Relaxed structures: BaYAgSSe2

In BaYAgSSe2, every Ba atom was replaced by Ca or Sr. Each began in the structure of BaYAgSSe2, and the atoms and the lattice relaxed within its symmetry.

BaYAgSSe2 (Cmcm), relaxed in r2SCAN:
{"group": "Cmcm", "cell": {"a": 4.241, "b": 14.06, "c": 10.496}, "sites": [["Ag", "4c", 0, 0.472, 0.75], ["Ba", "4c", 0, 0.2593, 0.25], ["S", "4c", 0, 0.0729, 0.75], ["Se", "8f", 0, 0.3622, 0.5493], ["Y", "4a", 0, 0, 0]]}

CaYAgSSe2 (Cmcm), relaxed in PBEsol:
{"group": "Cmcm", "cell": {"a": 4.009, "b": 13.099, "c": 10.231}, "sites": [["Ag", "4c", 0, 0.4784, 0.75], ["Ca", "4c", 0, 0.2541, 0.25], ["S", "4c", 0, 0.0928, 0.75], ["Se", "8f", 0, 0.3507, 0.5591], ["Y", "4a", 0, 0, 0]]}

SrYAgSSe2 (Cmcm), held on the lattice of BaYAgSSe2, relaxed in r2SCAN:
{"group": "Cmcm", "cell": {"a": 4.241, "b": 14.06, "c": 10.496}, "sites": [["Ag", "4c", 0, 0.4776, 0.75], ["S", "4c", 0, 0.0814, 0.75], ["Se", "8f", 0, 0.361, 0.5548], ["Sr", "4c", 0, 0.2597, 0.25], ["Y", "4a", 0, 0, 0]]}

SrYAgSSe2 (Cmcm), held on the lattice of BaYAgSSe2, relaxed in PBEsol:
{"group": "Cmcm", "cell": {"a": 4.17, "b": 13.81, "c": 10.337}, "sites": [["Ag", "4c", 0, 0.4773, 0.75], ["S", "4c", 0, 0.0817, 0.75], ["Se", "8f", 0, 0.3585, 0.5549], ["Sr", "4c", 0, 0.2587, 0.25], ["Y", "4a", 0, 0, 0]]}
